Ca2Al3Ga5 (Pm)

Ca2Al3Ga5 was modelled from CaAl4 (I4/mmm) by replacing 62.5% of the Al by Ga in an ordered pattern, then rearranging the Al and Ga atoms into a pattern of space group Pm.

Structure relaxed by r2SCAN in our DFT code. Relaxed separately: the machine-learned potential PET-OMAD-S and optPBE-vdW (VASP).

Computing times, on virtual CPUs of a shared Intel Xeon server
Method | k-points | One run
r2SCAN (our DFT code) | 6×5×6 | 3.4 min on 1 CPU
r2SCAN (GPAW) | 6×5×6 | not given
optPBE-vdW (VASP) | 6×5×6 | not given
r2SCAN+SOC (our DFT code) | 6×5×6 | 3 min on 4 CPUs
HSE06 (our DFT code) | 6×5×6 | 2.5 min on 6 CPUs
HSE12+SOC (our DFT code) | 6×5×6 | 12 min on 16 CPUs
PET-OMAD-S | n/a | under 1 s on 1 CPU
One run is the wall time to compute the 10-atom cell from scratch, at fixed geometry with those k-points, plus any analysis of its bands, orbitals and charges, which differs between methods.

optPBE-vdW is a nonlocal van der Waals functional whose exchange was fitted to molecular dimers. The density of states is a broadened average over interpolated bands, and can be 20% or more from the value at the Fermi level itself.

data_Ca2Al3Ga5
_symmetry_space_group_name_H-M 'Pm'
_symmetry_Int_Tables_number 6
_cell_length_a 6.072
_cell_length_b 6.084
_cell_length_c 6.153
_cell_angle_alpha 90
_cell_angle_beta 118.12
_cell_angle_gamma 90
loop_
_atom_site_label
_atom_site_fract_x
_atom_site_fract_y
_atom_site_fract_z
Al1 0.5059 0.2646 0.5045
Ga1 0.9979 0.2308 0.498
Al2 0.1019 0.5 0.2333
Ga2 0.5875 0 0.2249
Ga3 0.4074 0 0.7732
Ga4 0.9041 0.5 0.7725
Ca1 0.9966 0 0.9958
Ca2 0.495 0.5 0.9953

Method | Formation energy (eV/atom) | Volume per atom (Å³) | Density of states at E_F (states/eV per atom)
r2SCAN | −0.376 | 20.05 | 0.18
PET-OMAD-S | −0.339 | 19.75 | n/a
optPBE-vdW | −0.350 | 20.79 | 0.20

It has no band gap in r2SCAN. It has none in HSE06 or HSE12+SOC either.

At 0 K, PET-OMAD-S finds it unstable against strain. In r2SCAN another ordering, of space group C222, lies 30 meV/atom lower.